Relaxed structures from a DFT study of Pt on In's site in InP (F-43m)

They can include metastable forms and reference structures, such as a clean host or a free molecule. Learned potentials proposed many of the starting structures, and made any amorphous part.

A periodic cell (In26P27Pt, charge +1), relaxed in r2SCAN+rVV10:
54
Lattice="-8.8286 0 8.8286 0 8.8286 8.8286 -8.8286 8.8286 0" pbc="T T T"
In -2.934 0.059 2.94
In -2.92 5.803 2.927
In -8.812 5.967 2.929
In -8.806 11.694 2.944
In -5.814 8.782 3.018
P -4.409 4.37 4.42
P -7.325 7.33 4.466
P -10.279 10.272 4.458
In -3.001 8.8 5.823
In -5.895 0.059 5.888
In -5.899 5.802 5.913
In -11.768 5.88 5.892
In -8.807 8.801 5.926
In -11.751 11.787 5.908
In -5.896 11.785 5.901
P -4.451 7.34 7.333
P -7.378 4.312 7.379
P -10.284 7.317 7.375
P -13.206 10.27 7.375
P -7.361 10.307 7.37
P -10.287 13.274 7.367
Pt -8.826 0.123 8.832
In -8.827 5.83 8.83
In -14.739 5.969 8.849
In -2.913 5.971 8.807
In -11.737 8.802 8.846
In -5.915 8.806 8.817
In -14.722 11.69 8.848
In -2.939 11.7 8.803
In -8.825 11.793 8.832
P -10.147 16.373 10.169
P -10.275 4.312 10.282
P -13.195 7.332 10.33
P -7.371 7.321 10.286
P -16.207 10.019 10.288
P -10.292 10.307 10.293
P -4.445 10.277 10.287
P -13.232 13.25 10.285
P -7.364 13.276 10.297
In -8.843 8.806 11.737
In -5.891 5.88 11.764
In -11.76 11.786 11.757
In -5.902 11.792 11.753
P -10.324 7.339 13.202
P -13.242 10.338 13.244
P -7.373 10.279 13.206
P -10.294 13.254 13.228
P -13.243 16.176 13.243
P -16.193 13.25 13.257
In -8.846 5.969 14.735
In -8.857 11.703 14.708
P -10.268 10.047 16.207
P -13.255 13.254 16.199
P -16.325 16.374 16.332

A periodic cell (In26P27Pt, charge +1, atomic moments summing to 1.2 μB), relaxed in r2SCAN+rVV10:
54
Lattice="-8.8286 0 8.8286 0 8.8286 8.8286 -8.8286 8.8286 0" pbc="T T T"
In -5.904 5.895 0.023
In -2.902 0.031 2.909
In -5.877 2.941 2.947
In -8.805 5.891 2.933
In -2.959 5.901 2.95
P -4.415 4.407 4.413
P -7.356 7.36 4.412
P -10.284 10.293 4.418
In -5.926 0.031 5.919
In -8.816 2.948 5.904
In -2.956 2.942 5.877
In -11.769 5.899 5.889
In -5.874 5.9 5.875
In -0.026 5.892 5.894
In -8.82 8.825 5.895
In -5.882 11.769 5.888
P -7.357 4.43 7.359
P -10.3 7.361 7.36
P -4.407 7.362 7.355
P -13.248 10.291 7.372
P -7.352 10.296 7.357
P -10.3 13.215 7.355
In -11.744 2.945 8.841
In -5.909 2.949 8.817
In -8.829 5.905 8.829
In -2.926 5.896 8.801
In -11.768 8.826 8.835
In -5.89 8.826 8.822
In -8.83 11.756 8.828
Pt -8.823 17.632 8.833
P -16.315 10.191 10.18
P -10.161 16.255 10.17
P -10.297 4.43 10.302
P -13.252 7.363 10.301
P -7.355 7.361 10.3
P -10.305 10.296 10.302
P -4.409 10.29 10.287
P -13.242 13.245 10.307
P -7.357 13.216 10.301
In -14.744 8.85 11.748
In -8.84 2.953 11.757
In -5.886 5.903 11.769
In -8.837 8.825 11.762
In -11.772 11.77 11.773
P -10.303 7.36 13.244
P -13.24 10.3 13.245
P -7.372 10.292 13.241
P -16.173 13.244 13.244
P -10.306 13.243 13.246
P -13.24 16.2 13.245
In -11.739 8.85 14.741
P -13.238 13.243 16.184
P -10.163 10.184 16.314
P -16.324 16.254 16.315

A periodic cell (In26P27Pt, charge +3), relaxed in r2SCAN+rVV10:
54
Lattice="-8.8286 0 8.8286 0 8.8286 8.8286 -8.8286 8.8286 0" pbc="T T T"
In -2.993 3.031 0.153
In -5.827 2.88 2.999
In -0.164 3.041 2.995
In -5.718 8.591 3.11
P -4.41 4.435 4.419
P -7.44 7.346 4.379
P -10.321 10.25 4.386
In -3.113 8.595 5.716
In -2.989 2.893 5.843
In -8.672 3.033 5.833
In -5.837 5.986 5.84
In -8.853 8.845 5.897
In -5.921 11.749 5.92
In -8.844 14.6 5.944
P -7.317 4.575 7.31
P -10.321 7.363 7.335
P -13.276 10.249 7.337
P -10.311 13.101 7.347
P -4.372 7.345 7.445
P -7.347 10.248 7.356
P -9.588 1.927 8.068
In -5.838 3.04 8.668
In -8.83 5.979 8.826
In -11.761 8.845 8.802
In -8.821 11.69 8.836
In -11.713 14.599 8.815
Pt -8.828 17.489 8.83
In -5.893 8.841 8.86
In -5.932 14.589 8.851
P -8.082 1.928 9.577
P -13.277 7.346 10.217
P -10.134 16.106 10.16
P -10.347 4.575 10.34
P -7.336 7.357 10.322
P -10.303 10.247 10.308
P -4.372 10.241 10.326
P -7.327 13.095 10.327
P -13.264 13.199 10.313
In -11.736 11.749 11.735
In -8.803 14.588 11.725
In -11.689 17.571 11.702
In -11.817 5.985 11.821
In -8.8 8.841 11.764
In -14.714 14.704 11.773
P -13.245 10.318 13.24
P -16.173 13.199 13.224
P -13.241 16.153 13.245
P -10.215 7.346 13.286
P -7.33 10.242 13.281
P -10.312 13.198 13.264
In -11.769 14.704 14.715
In -14.787 17.571 14.794
P -13.22 13.198 16.173
P -16.327 16.108 16.35

A periodic cell (In26P27Pt, charge -1), relaxed in r2SCAN+rVV10:
54
Lattice="-8.8286 0 8.8286 0 8.8286 8.8286 -8.8286 8.8286 0" pbc="T T T"
In -11.638 8.831 2.844
In -5.857 2.902 2.958
P -4.41 4.399 4.42
P -7.338 7.351 4.41
P -10.257 10.311 4.396
In -8.886 2.965 5.93
In -11.79 5.926 5.879
In -5.863 5.906 5.897
In -8.808 8.829 5.879
In -11.792 11.73 5.879
In -8.836 14.718 5.919
P -10.307 13.186 7.346
P -7.352 4.431 7.364
P -10.301 7.379 7.364
P -4.364 7.359 7.358
P -13.286 10.302 7.397
P -7.331 10.297 7.354
In -11.7 2.953 8.772
In -8.822 5.91 8.834
In -11.798 8.827 8.848
In -5.849 8.828 8.821
In -8.824 11.751 8.835
In -11.695 14.734 8.834
In -5.945 14.731 8.832
In -5.935 2.963 8.898
Pt -17.63 8.863 8.851
P -10.06 16.224 10.124
P -16.293 10.215 10.23
P -10.289 4.432 10.308
P -13.28 7.359 10.314
P -7.344 7.38 10.306
P -10.315 10.295 10.317
P -4.359 10.3 10.275
P -7.338 13.188 10.321
P -13.224 13.281 10.313
In -14.76 8.901 11.749
In -17.589 11.807 11.75
In -8.812 14.715 11.75
In -11.783 5.905 11.772
In -8.838 8.829 11.791
In -11.785 11.785 11.793
In -14.682 14.764 11.791
P -10.313 13.277 13.246
P -10.307 7.352 13.26
P -13.229 10.289 13.256
P -7.385 10.308 13.275
P -16.15 13.284 13.26
P -13.233 16.279 13.252
In -14.684 11.785 14.708
In -6.005 8.83 14.826
In -11.7 8.906 14.763
P -13.24 13.274 16.192
P -10.158 10.198 16.296
P -16.408 16.22 16.375

A periodic cell (In26P27Pt, charge -1, atomic moments summing to 1.3 μB), relaxed in r2SCAN+rVV10:
54
Lattice="-8.8286 0 8.8286 0 8.8286 8.8286 -8.8286 8.8286 0" pbc="T T T"
In -8.855 5.957 2.906
In -11.735 8.829 2.909
P -4.412 4.405 4.416
P -7.344 7.346 4.429
P -10.297 10.294 4.428
In -5.901 5.857 5.905
In -8.821 8.823 5.891
In -11.76 11.79 5.898
P -4.422 7.35 7.348
P -7.367 4.354 7.366
P -10.294 7.34 7.363
P -13.231 10.293 7.36
P -7.356 10.308 7.36
P -10.292 13.272 7.363
Pt -8.832 0.115 8.827
In -8.829 5.851 8.828
In -14.757 5.959 8.804
In -11.767 8.823 8.835
In -5.889 8.824 8.824
In -8.826 11.796 8.831
In -2.895 5.963 8.853
In -14.744 11.705 8.87
P -10.158 16.341 10.176
P -10.289 4.355 10.291
P -13.23 7.347 10.313
P -7.363 7.34 10.294
P -16.24 10.124 10.251
P -10.298 10.308 10.299
P -4.42 10.295 10.298
P -13.238 13.251 10.283
P -7.359 13.272 10.3
In -17.614 11.707 11.746
In -11.753 5.857 11.755
In -14.705 8.844 11.782
In -8.834 8.825 11.767
In -11.776 11.791 11.774
In -5.895 11.788 11.76
In -14.711 14.707 11.772
P -10.309 7.349 13.232
P -13.243 10.313 13.242
P -7.359 10.297 13.233
P -16.199 13.252 13.248
P -10.29 13.253 13.236
P -13.244 16.191 13.243
In -5.923 8.83 14.748
In -11.779 8.852 14.705
In -8.88 11.713 14.734
In -14.71 11.791 14.71
In -11.776 14.706 14.711
In -8.802 5.963 14.757
P -10.246 10.141 16.234
P -13.25 13.253 16.2
P -16.315 16.342 16.323
In -11.747 11.711 17.607

A periodic cell (In26P27Pt, charge -3), relaxed in r2SCAN+rVV10:
54
Lattice="-8.8286 0 8.8286 0 8.8286 8.8286 -8.8286 8.8286 0" pbc="T T T"
In -5.897 2.983 2.923
P -4.412 4.446 4.407
P -7.357 7.377 4.375
P -10.306 10.32 4.393
In -2.925 2.985 5.887
In -5.896 5.93 5.886
In -8.828 8.844 5.854
P -7.342 4.398 7.344
P -13.242 10.32 7.336
P -7.35 10.313 7.346
P -10.292 7.357 7.351
P -4.384 7.371 7.356
P -10.285 13.298 7.355
In -8.824 5.86 8.822
In -11.786 8.844 8.819
In -5.861 8.845 8.824
In -8.823 11.814 8.82
Pt -8.809 17.597 8.816
In -14.768 11.713 8.892
In -11.711 14.791 8.901
P -16.334 10.158 10.127
P -10.191 16.332 10.189
P -10.303 4.397 10.301
P -13.263 7.372 10.286
P -7.352 7.359 10.294
P -10.294 10.313 10.296
P -4.4 10.318 10.308
P -13.24 13.239 10.277
P -7.358 13.299 10.283
In -14.782 8.934 11.685
In -17.577 11.708 11.693
In -8.906 14.793 11.705
In -11.728 17.612 11.725
In -11.758 5.927 11.754
In -8.82 8.844 11.789
In -11.786 11.793 11.794
In -14.703 14.695 11.766
P -13.234 10.27 13.238
P -16.194 13.237 13.223
P -10.266 13.236 13.247
P -13.229 16.168 13.232
P -10.289 7.371 13.265
P -7.336 10.316 13.251
In -14.682 11.792 14.682
In -11.764 14.688 14.702
In -14.732 17.612 14.736
In -11.689 8.932 14.787
In -8.897 11.704 14.781
In -17.566 14.788 14.756
P -13.222 13.234 16.198
P -10.125 10.146 16.348
P -16.268 16.325 16.267
In -11.698 11.703 17.576
In -14.759 14.788 17.564

A periodic cell (In26P27Pt, charge -2, atomic moments summing to 0.6 μB), relaxed in r2SCAN+rVV10:
54
Lattice="-8.8286 0 8.8286 0 8.8286 8.8286 -8.8286 8.8286 0" pbc="T T T"
In -5.875 2.941 2.936
P -4.41 4.426 4.406
P -7.351 7.364 4.381
P -10.283 10.313 4.385
In -2.946 2.941 5.872
In -5.884 5.918 5.88
In -8.818 8.838 5.858
P -7.346 4.415 7.346
P -10.294 7.368 7.349
P -4.38 7.364 7.347
P -7.342 10.305 7.343
P -10.299 13.239 7.341
P -13.263 10.309 7.359
Pt -8.81 0.03 8.823
In -8.821 5.885 8.82
In -11.787 8.837 8.826
In -5.858 8.836 8.814
In -8.821 11.786 8.818
In -14.761 11.755 8.885
In -11.711 14.758 8.857
P -10.13 16.274 10.138
P -16.298 10.201 10.184
P -10.297 4.417 10.296
P -13.266 7.365 10.291
P -7.348 7.368 10.294
P -10.298 10.304 10.298
P -4.381 10.309 10.282
P -7.345 13.241 10.297
P -13.232 13.258 10.29
In -14.764 8.914 11.711
In -17.587 11.76 11.715
In -8.863 14.754 11.715
In -11.683 17.632 11.685
In -11.767 5.918 11.756
In -8.827 8.836 11.784
In -11.782 11.787 11.784
In -14.693 14.726 11.773
P -13.233 10.284 13.237
P -16.173 13.258 13.234
P -10.288 13.255 13.237
P -13.233 16.228 13.236
P -10.295 7.36 13.258
P -7.357 10.31 13.257
In -14.684 11.788 14.688
In -11.774 14.721 14.695
In -17.612 14.75 14.749
In -11.705 8.913 14.761
In -8.886 11.75 14.759
In -14.789 17.628 14.783
P -13.231 13.256 16.183
P -10.165 10.189 16.298
P -16.34 16.266 16.328
In -11.706 11.749 17.582
In -14.76 14.755 17.605

A periodic cell (In26P27Pt, atomic moments summing to 0.6 μB), relaxed in r2SCAN+rVV10:
54
Lattice="-8.8286 0 8.8286 0 8.8286 8.8286 -8.8286 8.8286 0" pbc="T T T"
In -5.921 5.942 0.021
In -2.872 0.038 2.898
In -5.872 2.94 2.949
In -8.804 5.935 2.93
In -2.931 5.865 2.939
P -4.404 4.395 4.425
P -7.327 7.351 4.442
P -10.266 10.298 4.432
In -5.944 0.038 5.945
In -11.773 5.912 5.89
In -5.877 5.864 5.908
In -8.804 8.824 5.905
In -11.767 11.769 5.896
P -7.362 4.381 7.373
P -10.289 7.358 7.374
P -4.404 7.359 7.351
P -13.241 10.295 7.388
P -7.342 10.31 7.366
P -10.291 13.238 7.361
Pt -8.829 0.1 8.831
In -8.821 5.88 8.836
In -2.884 5.949 8.824
In -5.879 8.826 8.824
In -8.818 11.782 8.838
In -11.764 8.825 8.851
In -14.74 11.746 8.871
P -10.099 16.306 10.157
P -10.28 4.381 10.299
P -13.232 7.356 10.327
P -7.354 7.359 10.3
P -16.248 10.128 10.256
P -10.297 10.311 10.309
P -4.398 10.297 10.285
P -7.344 13.238 10.316
P -13.226 13.273 10.298
In -5.873 5.908 11.779
In -8.834 8.828 11.768
In -14.7 8.853 11.799
In -17.614 11.753 11.763
In -11.769 11.796 11.776
P -10.309 7.356 13.235
P -13.236 10.328 13.249
P -7.374 10.303 13.246
P -10.301 13.277 13.237
P -13.238 16.23 13.248
P -16.176 13.272 13.261
In -11.77 8.861 14.703
In -14.703 11.796 14.724
In -8.867 11.763 14.731
In -8.836 5.943 14.75
P -10.225 10.152 16.24
P -13.246 13.275 16.198
P -16.353 16.306 16.363
In -11.737 11.754 17.621

A periodic cell (In26P27Pt, atomic moments summing to 1.9 μB), relaxed in r2SCAN+rVV10:
54
Lattice="-8.8286 0 8.8286 0 8.8286 8.8286 -8.8286 8.8286 0" pbc="T T T"
In -2.909 2.902 0.01
In -5.887 2.953 2.945
In -2.944 5.891 2.948
In -11.757 8.825 2.93
In -8.832 11.733 2.913
P -4.412 4.412 4.417
P -7.36 7.354 4.412
P -10.301 10.287 4.422
In -8.824 2.901 5.922
In -2.939 2.953 5.886
In -5.884 5.89 5.882
In -14.725 8.825 5.901
In -8.827 8.822 5.891
In -5.878 11.762 5.884
P -7.354 4.407 7.358
P -10.298 7.343 7.359
P -4.413 7.352 7.363
P -13.232 10.288 7.356
P -7.355 10.291 7.359
P -10.292 13.239 7.364
In -8.827 5.878 8.83
In -11.765 8.822 8.83
In -5.889 8.822 8.831
In -14.743 11.734 8.821
In -8.827 11.765 8.831
In -11.754 14.73 8.833
Pt -8.823 17.601 8.833
P -16.308 10.174 10.174
P -10.212 16.271 10.213
P -10.298 4.407 10.304
P -7.355 7.342 10.303
P -13.241 7.353 10.299
P -10.298 10.291 10.304
P -4.42 10.287 10.307
P -13.247 13.219 10.297
P -7.36 13.24 10.297
In -14.745 8.839 11.739
In -8.826 8.822 11.77
In -11.773 11.763 11.779
In -14.717 14.696 11.769
In -8.837 14.73 11.755
P -10.293 7.353 13.249
P -13.239 10.281 13.246
P -7.351 10.287 13.241
P -16.188 13.218 13.239
P -13.24 16.159 13.246
P -10.291 13.218 13.254
In -17.648 14.73 14.733
In -11.766 14.694 14.721
In -11.737 8.838 14.751
P -13.231 13.217 16.196
P -10.169 10.167 16.321
P -16.27 16.271 16.276
In -14.729 14.73 17.653

A periodic cell (In26P27Pt, charge +2, atomic moments summing to 0.6 μB), relaxed in r2SCAN+rVV10:
54
Lattice="-8.8286 0 8.8286 0 8.8286 8.8286 -8.8286 8.8286 0" pbc="T T T"
Pt -8.826 8.824 0.005
In -5.889 2.965 2.927
In -2.944 5.845 2.938
In -2.948 0.055 2.962
In -8.801 5.922 2.951
In -5.864 8.793 2.978
In -8.851 11.731 2.955
P -4.41 4.385 4.418
P -7.347 7.346 4.453
P -10.287 10.274 4.461
In -5.88 0.055 5.868
In -5.881 5.845 5.893
In -11.761 5.879 5.902
In -8.816 8.81 5.932
In -2.959 8.8 5.855
In -11.764 11.792 5.904
In -5.892 11.768 5.904
P -4.43 7.353 7.349
P -7.37 4.364 7.365
P -10.291 7.328 7.374
P -13.216 10.271 7.368
P -7.356 10.3 7.372
P -10.283 13.256 7.371
In -8.825 5.861 8.829
In -2.932 5.929 8.8
In -11.743 8.809 8.84
In -5.909 8.812 8.823
In -14.722 11.726 8.804
In -2.935 11.73 8.847
In -8.826 11.774 8.833
In -14.722 5.926 8.857
P -16.284 10.091 10.216
P -10.175 16.33 10.204
P -10.283 4.365 10.294
P -13.22 7.349 10.313
P -7.36 7.328 10.288
P -10.295 10.299 10.292
P -4.434 10.274 10.293
P -13.241 13.231 10.295
P -7.368 13.258 10.294
In -8.833 8.812 11.73
In -5.893 5.88 11.76
In -11.762 11.768 11.756
P -10.305 7.349 13.21
P -13.242 10.32 13.244
P -7.365 10.278 13.204
P -10.305 13.234 13.239
P -13.24 16.156 13.246
P -16.18 13.232 13.25
In -8.858 5.926 14.712
In -8.812 11.734 14.701
P -13.242 13.233 16.194
P -10.194 10.101 16.277
P -16.298 16.331 16.297

A periodic cell (In63P64Pt, charge +1), relaxed in r2SCAN+rVV10:
128
Lattice="-11.7714 0 11.7714 0 11.7714 11.7714 -11.7714 11.7714 0" pbc="T T T"
In -2.913 0.051 2.917
In -2.926 5.838 2.926
In -8.835 5.91 2.937
In -5.863 8.8 2.949
In -11.75 8.931 2.908
In -11.75 14.643 2.923
In -8.758 11.762 3.02
P -4.41 4.396 4.412
P -7.35 7.347 4.422
P -13.226 13.232 4.439
P -10.27 10.3 4.453
In -5.886 0.028 5.885
In -11.774 5.897 5.878
In -5.885 5.87 5.887
In -14.707 8.843 5.887
In -8.821 8.798 5.914
In -2.948 8.801 5.863
In -5.887 11.748 5.885
In -11.753 11.764 5.916
In -14.709 14.724 5.9
In -8.822 14.726 5.904
P -7.359 4.396 7.361
P -10.301 7.33 7.38
P -4.419 7.347 7.352
P -13.236 10.293 7.372
P -7.362 10.292 7.368
P -16.175 13.238 7.371
P -10.294 13.256 7.371
P -13.238 16.196 7.369
In -8.845 5.838 8.846
In -2.936 5.91 8.836
In -17.66 8.844 8.838
In -11.768 8.818 8.841
In -5.905 8.802 8.825
In -14.701 11.77 8.844
In -8.833 11.771 8.835
In -17.647 14.723 8.836
In -11.767 14.728 8.841
In -8.86 0.051 8.853
P -10.323 4.344 10.32
P -13.239 7.338 10.305
P -7.378 7.333 10.302
P -16.174 10.293 10.309
P -10.303 10.298 10.304
P -4.442 10.309 10.272
P -19.111 13.23 10.318
P -13.238 13.252 10.305
P -7.369 13.257 10.295
P -16.176 16.196 10.305
P -10.301 16.214 10.302
P -13.236 19.17 10.304
In -2.894 8.938 11.747
In -2.92 14.646 11.745
Pt -11.775 0.166 11.769
In -17.665 5.897 11.77
In -11.772 5.86 11.771
In -5.88 5.895 11.771
In -14.703 8.818 11.775
In -8.841 8.819 11.768
In -20.647 8.934 11.795
In -17.632 11.764 11.79
In -11.771 11.775 11.771
In -5.912 11.767 11.754
In -20.631 14.638 11.792
In -14.703 14.727 11.776
In -8.839 14.729 11.768
In -11.77 17.69 11.773
P -13.074 22.281 13.093
P -13.221 4.343 13.223
P -16.164 7.331 13.242
P -10.305 7.338 13.237
P -13.24 10.298 13.239
P -7.37 10.295 13.234
P -22.095 12.997 13.231
P -4.431 13.233 13.226
P -16.174 13.256 13.248
P -10.305 13.253 13.238
P -19.145 16.162 13.242
P -13.242 16.214 13.241
P -7.367 16.197 13.239
P -16.152 19.187 13.219
P -10.304 19.17 13.242
P -19.098 10.302 13.273
In -11.775 8.819 14.701
In -5.886 8.844 14.704
In -14.71 11.771 14.709
In -8.842 11.772 14.7
In -17.642 14.726 14.72
In -11.775 14.729 14.702
In -5.895 14.725 14.706
In -20.599 17.655 14.714
In -14.705 17.699 14.703
P -13.241 7.332 16.164
P -16.178 10.292 16.178
P -10.307 10.294 16.171
P -7.368 13.241 16.173
P -19.093 13.269 16.222
P -13.249 13.257 16.171
P -22.069 16.165 16.174
P -16.179 16.224 16.174
P -10.304 16.198 16.175
P -19.131 19.143 16.181
P -13.225 19.184 16.155
P -16.164 22.087 16.163
In -11.789 11.767 17.627
In -14.723 14.728 17.637
In -8.835 14.726 17.644
In -11.771 5.895 17.664
In -8.838 8.843 17.655
In -17.659 17.677 17.656
P -13.271 10.306 19.095
P -10.318 13.235 19.106
P -16.225 13.271 19.089
P -19.139 16.224 19.138
P -13.249 16.169 19.135
P -16.187 19.143 19.131
P -19.152 22.087 19.15
P -22.092 19.185 19.16
In -14.785 11.774 20.524
In -11.795 8.934 20.639
In -17.675 14.727 20.593
In -11.799 14.651 20.613
In -20.611 17.699 20.611
In -14.718 17.657 20.597
P -13.222 13.017 22.081
P -16.175 16.166 22.069
P -19.163 19.187 22.093
P -22.232 22.282 22.23

A periodic cell (In63P64Pt, charge -1), relaxed in r2SCAN+rVV10:
128
Lattice="-11.7714 0 11.7714 0 11.7714 11.7714 -11.7714 11.7714 0" pbc="T T T"
In -14.563 11.76 2.822
In -5.916 8.837 2.933
P -4.409 4.399 4.41
P -7.358 7.339 4.417
P -10.287 10.287 4.408
P -13.207 13.249 4.389
In -11.771 5.891 5.88
In -5.888 5.868 5.886
In -0.002 5.893 5.893
In -14.713 8.841 5.872
In -8.823 8.83 5.886
In -2.95 8.83 5.887
In -11.758 11.764 5.867
In -14.71 14.685 5.866
P -10.291 13.238 7.35
P -13.244 16.161 7.343
P -7.365 4.399 7.362
P -4.416 7.339 7.355
P -10.296 7.354 7.36
P -13.241 10.306 7.352
P -7.341 10.292 7.36
P -16.197 13.234 7.362
In -14.727 5.908 8.821
In -8.831 5.881 8.84
In -11.771 8.833 8.824
In -5.858 8.837 8.84
In -14.72 11.765 8.831
In -8.815 11.772 8.823
In -17.701 14.679 8.847
In -11.767 14.704 8.823
In -14.733 17.616 8.819
In -11.786 20.592 8.85
P -10.311 4.416 10.304
P -13.247 7.372 10.301
P -7.347 7.359 10.3
P -16.203 10.308 10.308
P -10.295 10.303 10.297
P -4.364 10.299 10.295
P -19.19 13.235 10.338
P -13.246 13.238 10.3
P -7.337 13.236 10.296
P -16.211 16.156 10.302
P -10.293 16.172 10.296
P -13.257 19.074 10.28
In -14.63 2.922 11.71
Pt -11.76 0.041 11.778
In -8.911 2.925 11.836
In -11.771 5.896 11.773
In -14.726 8.835 11.773
In -8.818 8.836 11.771
In -17.698 11.763 11.787
In -11.772 11.768 11.772
In -5.846 11.763 11.758
In -14.727 14.702 11.777
In -8.818 14.702 11.766
In -11.772 17.641 11.771
In -17.65 17.663 11.778
In -14.622 20.628 11.772
In -8.919 20.626 11.77
P -12.986 22.108 13.072
P -13.232 4.417 13.242
P -16.197 7.36 13.245
P -10.295 7.372 13.245
P -19.18 10.3 13.249
P -13.249 10.303 13.247
P -7.34 10.308 13.237
P -22.203 13.156 13.188
P -16.206 13.236 13.248
P -10.298 13.238 13.244
P -4.354 13.235 13.208
P -19.14 16.192 13.247
P -13.252 16.172 13.248
P -7.334 16.156 13.241
P -16.155 19.154 13.229
P -10.288 19.075 13.262
In -14.714 5.881 14.705
In -8.814 5.912 14.725
In -11.773 8.834 14.72
In -20.662 11.829 14.686
In -14.729 11.771 14.721
In -8.824 11.764 14.712
In -23.484 14.733 14.694
In -17.672 14.721 14.724
In -11.778 14.704 14.721
In -5.846 14.679 14.696
In -8.813 17.616 14.723
In -14.717 17.663 14.715
In -17.628 20.617 14.707
In -11.758 20.593 14.692
P -16.124 22.11 16.131
P -13.247 7.355 16.185
P -16.203 10.292 16.185
P -10.302 10.306 16.192
P -19.134 13.24 16.187
P -13.253 13.237 16.195
P -7.348 13.233 16.182
P -22.052 16.215 16.201
P -16.191 16.196 16.185
P -10.301 16.161 16.2
P -13.243 19.135 16.181
P -19.112 19.164 16.191
In -8.83 8.842 17.672
In -17.656 11.787 17.66
In -11.786 11.764 17.678
In -20.587 14.723 17.655
In -14.726 14.722 17.663
In -8.836 14.684 17.677
In -17.657 17.672 17.659
In -17.658 23.531 17.657
P -13.257 10.287 19.136
P -16.176 13.238 19.134
P -19.12 16.195 19.134
P -13.258 16.211 19.119
P -22.07 19.134 19.135
P -16.2 19.163 19.127
P -10.336 13.248 19.156
P -19.189 22.109 19.185
In -14.648 11.83 20.636
In -17.64 14.72 20.594
In -11.833 14.725 20.629
In -20.597 17.663 20.602
In -17.686 20.615 20.609
In -8.979 11.759 20.721
P -13.106 13.148 22.142
P -16.171 16.19 22.072
P -19.157 19.152 22.087
P -22.326 22.103 22.242
In -17.663 17.661 23.536

A periodic cell (In63P64Pt, atomic moments summing to 0.6 μB), relaxed in r2SCAN+rVV10:
128
Lattice="-11.7714 0 11.7714 0 11.7714 11.7714 -11.7714 11.7714 0" pbc="T T T"
In -8.884 8.893 0.015
In -2.858 0.019 2.868
In -8.825 5.884 2.945
In -2.932 5.862 2.929
In -5.886 8.822 2.944
In -11.753 8.88 2.915
P -4.409 4.401 4.412
P -7.353 7.348 4.42
P -10.276 10.297 4.428
P -13.217 13.241 4.407
In -5.887 0.007 5.885
In -11.776 5.903 5.879
In -5.885 5.873 5.887
In -14.703 8.849 5.884
In -8.822 8.819 5.897
In -2.948 8.822 5.879
In -11.755 11.766 5.887
In -5.888 11.773 5.885
In -14.704 14.709 5.881
P -7.363 4.402 7.362
P -10.297 7.346 7.369
P -4.417 7.349 7.354
P -13.233 10.308 7.368
P -7.35 10.295 7.362
P -16.185 13.243 7.364
P -10.295 13.247 7.359
P -13.24 16.185 7.357
In -14.725 5.906 8.821
In -8.841 5.862 8.843
In -2.945 5.887 8.83
In -11.769 8.826 8.834
In -5.881 8.825 8.832
In -17.668 8.851 8.844
In -14.71 11.776 8.838
In -8.822 11.775 8.826
In -17.672 14.708 8.843
In -11.767 14.719 8.831
In -8.839 17.68 8.84
In -8.917 0.019 8.903
P -10.319 4.378 10.31
P -7.364 7.35 10.297
P -13.242 7.354 10.304
P -16.184 10.309 10.314
P -10.297 10.304 10.298
P -4.402 10.308 10.281
P -19.151 13.237 10.326
P -13.24 13.249 10.305
P -7.352 13.249 10.297
P -16.191 16.184 10.305
P -10.303 16.193 10.305
P -13.245 19.132 10.295
Pt -11.785 0.12 11.761
In -17.666 5.902 11.766
In -11.774 5.876 11.771
In -5.882 5.9 11.776
In -14.714 8.828 11.775
In -8.832 8.829 11.768
In -2.879 8.901 11.761
In -17.668 11.768 11.79
In -11.772 11.773 11.772
In -5.876 11.77 11.755
In -20.655 14.672 11.813
In -14.716 14.718 11.777
In -8.827 14.719 11.767
In -11.77 17.675 11.774
P -13.027 22.19 13.08
P -13.23 4.378 13.231
P -16.179 7.348 13.246
P -10.304 7.355 13.239
P -13.248 10.305 13.245
P -7.361 10.311 13.23
P -22.141 13.069 13.204
P -16.191 13.247 13.247
P -4.391 13.24 13.216
P -10.304 13.251 13.238
P -19.143 16.18 13.244
P -13.24 16.193 13.239
P -7.351 16.183 13.24
P -16.154 19.171 13.228
P -19.135 10.302 13.266
P -10.294 19.129 13.253
In -8.823 5.903 14.718
In -11.777 8.828 14.709
In -5.88 8.85 14.699
In -20.591 11.799 14.74
In -14.722 11.776 14.718
In -8.835 11.777 14.706
In -23.503 14.685 14.686
In -17.657 14.725 14.721
In -11.776 14.72 14.714
In -5.872 14.708 14.7
In -14.705 17.68 14.704
P -16.146 22.095 16.147
P -13.247 7.348 16.176
P -16.19 10.295 16.186
P -10.312 10.31 16.176
P -13.25 13.249 16.185
P -7.359 13.245 16.18
P -19.114 13.26 16.204
P -22.063 16.189 16.182
P -16.183 16.213 16.175
P -10.304 16.186 16.189
P -19.12 19.155 16.19
P -13.236 19.164 16.165
In -14.726 14.729 17.648
In -11.77 5.9 17.662
In -8.842 8.849 17.658
In -11.789 11.77 17.657
In -20.593 14.726 17.665
In -8.841 14.71 17.664
In -17.658 17.672 17.657
P -13.265 10.303 19.123
P -10.33 13.243 19.139
P -16.207 13.263 19.106
P -19.136 16.213 19.137
P -13.257 16.198 19.124
P -16.198 19.159 19.124
P -22.081 19.165 19.151
P -19.171 22.096 19.167
In -11.787 8.889 20.637
In -14.727 11.811 20.573
In -17.662 14.729 20.592
In -11.824 14.696 20.618
P -13.186 13.099 22.102
P -16.182 16.19 22.066
P -19.16 19.17 22.086
P -22.268 22.19 22.255
In -14.674 14.684 23.491
